Relaxed structures: Y3Au4Ga2

Films of Y3Au4Ga2 with (010) faces were cut to different thicknesses. Each has the bulk's composition, and bare surfaces. Indices refer to the conventional cell of the ordered crystal (C2/m). The in-plane lattice was held at the bulk's, and all atoms relaxed.

Y3Au4Ga2 (C2/m), relaxed in PBEsol:
{"group": "C2/m", "cell": {"a": 10.477, "b": 4.517, "c": 8.574, "beta": 115.46}, "sites": [["Au", "4i", 0.0783, 0, 0.4017], ["Au", "4i", 0.2184, 0.5, 0.0677], ["Ga", "4i", 0.1421, 0.5, 0.3129], ["Y", "2a", 0, 0, 0], ["Y", "4i", 0.1515, 0.5, 0.6829]]}

The (010) surface of Y3Au4Ga2 (C2/m), 4.5 Å film, relaxed in r2SCAN:
18
Lattice="10.4847 0.0116 0 -3.4412 7.9302 0 0 0 15.2586" pbc="T T F"
Ga 8.03 1.423 6.221
Ga -0.987 6.519 6.221
Au 2.292 1.372 6.294
Au 4.752 6.57 6.294
Y 0.061 3.564 6.572
Y 6.982 4.378 6.572
Au 5.375 1.504 6.664
Au 1.669 6.438 6.664
Y 3.522 3.971 7.492
Y 0 0 7.767
Au 8.632 2.478 8.595
Au -1.588 5.463 8.595
Y 3.46 0.407 8.687
Y 3.583 7.534 8.687
Au 1.23 2.599 8.965
Ga 5.976 2.56 9.037
Au 5.814 5.343 8.965
Ga 1.067 5.382 9.037

The (010) surface of Y3Au4Ga2 (C2/m), 4.5 Å film, relaxed in PBEsol:
18
Lattice="10.298 0.0004 0 -3.3883 7.8756 0 0 0 15.2586" pbc="T T F"
Ga 7.857 1.385 6.222
Ga -0.947 6.491 6.222
Au 2.276 1.351 6.33
Au 4.634 6.525 6.33
Y 0.053 3.537 6.539
Y 6.856 4.339 6.539
Au 5.242 1.482 6.677
Au 1.668 6.395 6.677
Y 3.455 3.938 7.506
Y 0 0 7.753
Au 8.511 2.457 8.581
Au -1.601 5.419 8.581
Y 3.401 0.401 8.719
Y 3.508 7.475 8.719
Au 1.179 2.587 8.929
Au 5.73 5.289 8.929
Ga 5.896 2.553 9.037
Ga 1.014 5.323 9.037

The (010) surface of Y3Au4Ga2 (C2/m), 6.8 Å film, relaxed in r2SCAN:
27
Lattice="10.4847 0.0116 0 -3.4412 7.9302 0 0 0 17.5172" pbc="T T F"
Ga 7.927 1.573 6.163
Ga -0.883 6.369 6.163
Au 1.995 0.971 6.475
Au 5.334 1.456 6.515
Au 1.709 6.486 6.515
Au 5.048 6.971 6.475
Y -0.156 3.383 6.572
Y 7.2 4.559 6.572
Y 3.522 3.971 6.905
Y 0 0 8.759
Y 3.549 0.331 8.759
Au 8.499 2.463 8.759
Au 1.622 2.667 8.759
Ga 5.833 2.653 8.759
Ga 1.211 5.289 8.759
Au 5.422 5.274 8.759
Au -1.456 5.479 8.759
Y 3.494 7.611 8.759
Y 3.522 3.971 10.612
Y -0.156 3.383 10.945
Y 7.2 4.559 10.945
Au 1.995 0.971 11.043
Au 5.334 1.456 11.002
Au 1.709 6.486 11.002
Au 5.048 6.971 11.043
Ga 7.927 1.573 11.354
Ga -0.883 6.369 11.354

The (010) surface of Y3Au4Ga2 (C2/m), 6.8 Å film, relaxed in PBEsol:
27
Lattice="10.298 0.0004 0 -3.3883 7.8756 0 0 0 17.5172" pbc="T T F"
Ga 7.788 1.52 6.216
Ga -0.878 6.356 6.216
Au 2.047 1.053 6.452
Au 5.193 1.432 6.542
Y -0.135 3.367 6.529
Y 7.044 4.509 6.529
Au 1.717 6.445 6.542
Au 4.862 6.823 6.452
Y 3.455 3.938 6.932
Y 0 0 8.759
Y 3.483 0.327 8.759
Au 8.428 2.444 8.759
Au 1.53 2.634 8.759
Ga 5.791 2.644 8.759
Ga 1.119 5.232 8.759
Au 5.38 5.242 8.759
Au -1.518 5.432 8.759
Y 3.427 7.549 8.759
Y 3.455 3.938 10.585
Au 5.193 1.432 10.976
Y -0.135 3.367 10.988
Y 7.044 4.509 10.988
Au 1.717 6.445 10.976
Au 2.047 1.053 11.065
Au 4.862 6.823 11.065
Ga 7.788 1.52 11.301
Ga -0.878 6.356 11.301

The (010) surface of Y3Au4Ga2 (C2/m), 9.0 Å film, relaxed in r2SCAN:
36
Lattice="10.4847 0.0116 0 -3.4412 7.9302 0 0 0 19.7758" pbc="T T F"
Ga 7.981 1.535 6.205
Ga -0.938 6.406 6.205
Au 2.013 1.011 6.51
Au 5.367 1.417 6.52
Au 1.676 6.524 6.52
Au 5.03 6.93 6.51
Y -0.126 3.456 6.654
Y 7.17 4.486 6.654
Y 3.522 3.971 6.772
Y 0 0 8.636
Au 8.468 2.524 8.733
Ga 5.635 2.639 8.74
Ga 1.408 5.302 8.74
Au -1.425 5.418 8.733
Y 3.555 0.308 8.829
Au 1.79 2.755 8.755
Au 5.254 5.187 8.755
Y 3.488 7.634 8.829
Y -0.033 3.663 10.947
Y 7.077 4.279 10.947
Au 1.732 1.216 11.021
Ga 8.371 1.343 11.035
Au 5.538 1.459 11.043
Au 1.505 6.483 11.043
Ga -1.327 6.599 11.035
Au 5.311 6.726 11.021
Y 3.522 3.971 11.14
Y 0 0 13.004
Y 3.648 0.515 13.121
Y 3.395 7.427 13.121
Au 8.639 2.565 13.256
Au 1.509 2.96 13.266
Au 5.535 4.982 13.266
Au -1.596 5.377 13.256
Ga 6.025 2.447 13.571
Ga 1.018 5.495 13.571

The (010) surface of Y3Au4Ga2 (C2/m), 9.0 Å film, relaxed in PBEsol:
36
Lattice="10.298 0.0004 0 -3.3883 7.8756 0 0 0 19.7758" pbc="T T F"
Ga 7.786 1.509 6.231
Ga -0.876 6.367 6.231
Au 2.051 1.041 6.506
Au 5.18 1.402 6.522
Au 1.729 6.474 6.522
Au 4.858 6.836 6.506
Y -0.12 3.405 6.625
Y 7.029 4.471 6.625
Y 3.455 3.938 6.785
Y 0 0 8.64
Au 8.339 2.498 8.727
Ga 5.574 2.611 8.736
Ga 1.336 5.265 8.736
Au -1.429 5.378 8.727
Y 3.496 0.305 8.841
Au 1.721 2.721 8.754
Au 5.189 5.155 8.754
Y 3.413 7.571 8.841
Y -0.041 3.633 10.935
Y 6.951 4.243 10.935
Au 1.734 1.217 11.022
Ga 8.179 1.327 11.04
Au 5.414 1.44 11.049
Au 1.496 6.436 11.049
Ga -1.27 6.549 11.04
Au 5.175 6.659 11.022
Y 3.455 3.938 11.136
Y 0 0 12.991
Y 3.574 0.533 13.15
Y 3.335 7.343 13.15
Au 8.573 2.536 13.254
Au 1.404 2.897 13.269
Au 5.506 4.979 13.269
Au -1.663 5.34 13.254
Ga 5.967 2.429 13.545
Ga 0.943 5.447 13.545
